Ta2Se3S2 (C2/m)

This crystal was derived from Ta2S5 (C2/m; itself made from V2O5 by substitution) by replacing 60% of the S by Se in an ordered pattern.

How was it computed?
We optimised the atoms and lattice with plane-wave PBE+D3(BJ) in VASP, keeping the symmetry. We then ran SCAN (VASP) on the result.

Computing times, on virtual CPUs of a shared server
Method | k-points | One run
PBE+D3(BJ) (VASP) | 11×7×11 | 3.2 min on 4 CPUs
SCAN (VASP) | 11×7×11 | 4.3 min on 8 CPUs
One run is the wall time to compute the 7-atom cell from scratch, at fixed geometry with those k-points, plus any analysis of its bands, orbitals and charges, which differs between methods.

The density of states is a broadened average over interpolated bands, and can be 20% or more from the value at the Fermi level itself. The formation energy's elemental references include the S8 molecule.

Where are the atoms?
The crystal is monoclinic (C2/m). Its primitive cell in fractional coordinates:
a, b, c = 3.454, 5.75, 8.182 Å; α, β, γ = 106.41°, 102.18°, 90°
Se 0 0.5 0
Se 0.2885 0.2693 0.5769
Se 0.7115 0.7307 0.4231
S 0.5945 0.0921 0.1891
S 0.4055 0.9079 0.8109
Ta 0.1391 0.3834 0.2781
Ta 0.8609 0.6166 0.7219

What does the calculation predict?
Property | PBE+D3(BJ) | SCAN
Formation energy (eV/atom) | −0.708 | n/a
Volume per atom (Å³) | 21.72 | n/a
Density of states within 0.4 eV of E_F (states/eV per atom) | 0.29 | 0.23

It has no band gap in PBE+D3(BJ), and the states at the Fermi level are mainly Ta d and Se p.